Relaxed structures: Cs3RbBr2I2

In Cs3RbBr2I2, a fraction x of the Rb atoms was replaced by K. Every composition used one cell of 16 atoms with 2 of these sites, and the atoms and the lattice relaxed.

Cs3KBr2I2 (R-3m), relaxed in PBEsol:
{"group": "R-3m", "cell": {"a": 5.097, "c": 50.77}, "sites": [["Br", "6c", 0, 0, 0.3664], ["Cs", "3b", 0, 0, 0.5], ["Cs", "6c", 0, 0, 0.2596], ["I", "6c", 0, 0, 0.1202], ["K", "3a", 0, 0, 0]]}
